Relaxed structures: CaCo2SiGe

In CaCo2SiGe, every Co atom was replaced by Ru, Ir or Pt. Each began in the structure of CaCo2SiGe, and the atoms and the lattice relaxed within its symmetry.

CaCo2SiGe (I4mm), relaxed in vdW-DF-cx (VASP):
{"group": "I4mm", "cell": {"a": 3.893, "c": 10.054}, "sites": [["Ca", "2a", 0, 0, 0.9994], ["Co", "4b", 0, 0.5, 0.2556], ["Ge", "2a", 0, 0, 0.6283], ["Si", "2a", 0, 0, 0.3659]]}

CaCo2SiGe (I4mm), relaxed in optPBE-vdW (VASP):
{"group": "I4mm", "cell": {"a": 3.941, "c": 10.167}, "sites": [["Ca", "2a", 0, 0, 0.9996], ["Co", "4b", 0, 0.5, 0.2555], ["Ge", "2a", 0, 0, 0.629], ["Si", "2a", 0, 0, 0.3652]]}

CaCo2SiGe (I4mm), relaxed in LAK (VASP):
{"group": "I4mm", "cell": {"a": 3.945, "c": 10.113}, "sites": [["Ca", "2a", 0, 0, 0.9994], ["Co", "4b", 0, 0.5, 0.2555], ["Ge", "2a", 0, 0, 0.6288], ["Si", "2a", 0, 0, 0.3655]]}

CaCo2SiGe (I4mm), relaxed in HISS (our DFT code):
{"group": "I4mm", "cell": {"a": 3.917, "c": 9.823}, "sites": [["Ca", "2a", 0, 0, 0.9995], ["Co", "4b", 0, 0.5, 0.2557], ["Ge", "2a", 0, 0, 0.6348], ["Si", "2a", 0, 0, 0.359]]}

CaRu2SiGe (I4mm), relaxed in vdW-DF-cx (VASP):
{"group": "I4mm", "cell": {"a": 4.207, "c": 9.777}, "sites": [["Ca", "2a", 0, 0, 0.0017], ["Ge", "2a", 0, 0, 0.6283], ["Ru", "4b", 0, 0.5, 0.2556], ["Si", "2a", 0, 0, 0.3636]]}

CaRu2SiGe (I4mm), relaxed in optPBE-vdW (VASP):
{"group": "I4mm", "cell": {"a": 4.259, "c": 9.834}, "sites": [["Ca", "2a", 0, 0, 0.0017], ["Ge", "2a", 0, 0, 0.6296], ["Ru", "4b", 0, 0.5, 0.2556], ["Si", "2a", 0, 0, 0.3624]]}

CaRu2SiGe (I4mm), relaxed in LAK (VASP):
{"group": "I4mm", "cell": {"a": 4.276, "c": 9.793}, "sites": [["Ca", "2a", 0, 0, 0.0018], ["Ge", "2a", 0, 0, 0.6302], ["Ru", "4b", 0, 0.5, 0.2557], ["Si", "2a", 0, 0, 0.3614]]}

CaRu2SiGe (I4mm), relaxed in HSE06 (our DFT code):
{"group": "I4mm", "cell": {"a": 4.241, "c": 9.633}, "sites": [["Ca", "2a", 0, 0, 0.0015], ["Ge", "2a", 0, 0, 0.6347], ["Ru", "4b", 0, 0.5, 0.2554], ["Si", "2a", 0, 0, 0.3576]]}

CaRu2SiGe (I4mm), relaxed in HISS (our DFT code):
{"group": "I4mm", "cell": {"a": 4.247, "c": 9.517}, "sites": [["Ca", "2a", 0, 0, 0.0016], ["Ge", "2a", 0, 0, 0.6369], ["Ru", "4b", 0, 0.5, 0.2554], ["Si", "2a", 0, 0, 0.3554]]}

CaIr2SiGe (I4mm), relaxed in vdW-DF-cx (VASP):
{"group": "I4mm", "cell": {"a": 4.118, "c": 10.166}, "sites": [["Ca", "2a", 0, 0, 0.0006], ["Ge", "2a", 0, 0, 0.6196], ["Ir", "4b", 0, 0.5, 0.2563], ["Si", "2a", 0, 0, 0.3719]]}

CaIr2SiGe (I4mm), relaxed in optPBE-vdW (VASP):
{"group": "I4mm", "cell": {"a": 4.166, "c": 10.241}, "sites": [["Ca", "2a", 0, 0, 0.0007], ["Ge", "2a", 0, 0, 0.6203], ["Ir", "4b", 0, 0.5, 0.2562], ["Si", "2a", 0, 0, 0.3712]]}

CaIr2SiGe (I4mm), relaxed in LAK (VASP):
{"group": "I4mm", "cell": {"a": 4.158, "c": 10.179}, "sites": [["Ca", "2a", 0, 0, 0.0006], ["Ge", "2a", 0, 0, 0.6214], ["Ir", "4b", 0, 0.5, 0.2565], ["Si", "2a", 0, 0, 0.3698]]}

CaIr2SiGe (I4mm), relaxed in HSE06 (our DFT code):
{"group": "I4mm", "cell": {"a": 4.113, "c": 10.152}, "sites": [["Ca", "2a", 0, 0, 0.0006], ["Ge", "2a", 0, 0, 0.622], ["Ir", "4b", 0, 0.5, 0.256], ["Si", "2a", 0, 0, 0.37]]}

CaIr2SiGe (I4mm), relaxed in HISS (our DFT code):
{"group": "I4mm", "cell": {"a": 4.102, "c": 10.096}, "sites": [["Ca", "2a", 0, 0, 0.0006], ["Ge", "2a", 0, 0, 0.6224], ["Ir", "4b", 0, 0.5, 0.256], ["Si", "2a", 0, 0, 0.3696]]}

CaPt2SiGe (I4mm), unstable to distortion according to a learned potential, relaxed in PBEsol (our DFT code):
{"group": "I4mm", "cell": {"a": 4.245, "c": 9.923}, "sites": [["Ca", "2a", 0, 0, 0.0008], ["Ge", "2a", 0, 0, 0.6192], ["Pt", "4b", 0, 0.5, 0.2564], ["Si", "2a", 0, 0, 0.3718]]}

CaPt2SiGe (I4mm), unstable to distortion according to a learned potential, relaxed in vdW-DF-cx (VASP):
{"group": "I4mm", "cell": {"a": 4.27, "c": 9.936}, "sites": [["Ca", "2a", 0, 0, 0.0006], ["Ge", "2a", 0, 0, 0.6191], ["Pt", "4b", 0, 0.5, 0.2569], ["Si", "2a", 0, 0, 0.3712]]}

CaPt2SiGe (I4mm), unstable to distortion according to a learned potential, relaxed in optPBE-vdW (VASP):
{"group": "I4mm", "cell": {"a": 4.352, "c": 9.941}, "sites": [["Ca", "2a", 0, 0, 0.0008], ["Ge", "2a", 0, 0, 0.6205], ["Pt", "4b", 0, 0.5, 0.2569], ["Si", "2a", 0, 0, 0.3696]]}

CaPt2SiGe (I4mm), unstable to distortion according to a learned potential, relaxed in LAK (VASP):
{"group": "I4mm", "cell": {"a": 4.331, "c": 9.938}, "sites": [["Ca", "2a", 0, 0, 0.0006], ["Ge", "2a", 0, 0, 0.6206], ["Pt", "4b", 0, 0.5, 0.2572], ["Si", "2a", 0, 0, 0.369]]}

CaPt2SiGe (I4mm), unstable to distortion according to a learned potential, relaxed in HSE06 (our DFT code):
{"group": "I4mm", "cell": {"a": 4.245, "c": 10.027}, "sites": [["Ca", "2a", 0, 0, 0.0004], ["Ge", "2a", 0, 0, 0.6188], ["Pt", "4b", 0, 0.5, 0.2565], ["Si", "2a", 0, 0, 0.3726]]}

CaPt2SiGe (I4mm), unstable to distortion according to a learned potential, relaxed in HISS (our DFT code):
{"group": "I4mm", "cell": {"a": 4.228, "c": 10.005}, "sites": [["Ca", "2a", 0, 0, 0.0004], ["Ge", "2a", 0, 0, 0.6185], ["Pt", "4b", 0, 0.5, 0.2564], ["Si", "2a", 0, 0, 0.3731]]}

CaRu2SiGe (I4mm), held on the lattice of CaCo2SiGe, relaxed in r2SCAN (our DFT code):
{"group": "I4mm", "cell": {"a": 3.897, "c": 10.096}, "sites": [["Ca", "2a", 0, 0, 0.0019], ["Ge", "2a", 0, 0, 0.6171], ["Ru", "4b", 0, 0.5, 0.2552], ["Si", "2a", 0, 0, 0.3753]]}

CaRu2SiGe (I4mm), held on the lattice of CaCo2SiGe, relaxed in PBEsol (our DFT code):
{"group": "I4mm", "cell": {"a": 3.876, "c": 10.017}, "sites": [["Ca", "2a", 0, 0, 0.0018], ["Ge", "2a", 0, 0, 0.6158], ["Ru", "4b", 0, 0.5, 0.2551], ["Si", "2a", 0, 0, 0.377]]}

CaRu2SiGe (I4mm), held on the lattice of CaCo2SiGe, relaxed in vdW-DF-cx (VASP):
{"group": "I4mm", "cell": {"a": 3.893, "c": 10.054}, "sites": [["Ca", "2a", 0, 0, 0.0015], ["Ge", "2a", 0, 0, 0.6156], ["Ru", "4b", 0, 0.5, 0.2553], ["Si", "2a", 0, 0, 0.377]]}

CaRu2SiGe (I4mm), held on the lattice of CaCo2SiGe, relaxed in optPBE-vdW (VASP):
{"group": "I4mm", "cell": {"a": 3.941, "c": 10.167}, "sites": [["Ca", "2a", 0, 0, 0.0016], ["Ge", "2a", 0, 0, 0.6166], ["Ru", "4b", 0, 0.5, 0.2553], ["Si", "2a", 0, 0, 0.3758]]}

CaRu2SiGe (I4mm), held on the lattice of CaCo2SiGe, relaxed in LAK (VASP):
{"group": "I4mm", "cell": {"a": 3.945, "c": 10.113}, "sites": [["Ca", "2a", 0, 0, 0.0011], ["Ge", "2a", 0, 0, 0.6176], ["Ru", "4b", 0, 0.5, 0.2558], ["Si", "2a", 0, 0, 0.3745]]}

CaRu2SiGe (I4mm), held on the lattice of CaCo2SiGe, relaxed in HSE06 (our DFT code):
{"group": "I4mm", "cell": {"a": 3.912, "c": 9.96}, "sites": [["Ca", "2a", 0, 0, 0.0023], ["Ge", "2a", 0, 0, 0.6194], ["Ru", "4b", 0, 0.5, 0.2554], ["Si", "2a", 0, 0, 0.372]]}

CaRu2SiGe (I4mm), held on the lattice of CaCo2SiGe, relaxed in HISS (our DFT code):
{"group": "I4mm", "cell": {"a": 3.917, "c": 9.822}, "sites": [["Ca", "2a", 0, 0, 0.003], ["Ge", "2a", 0, 0, 0.6204], ["Ru", "4b", 0, 0.5, 0.2554], ["Si", "2a", 0, 0, 0.3705]]}
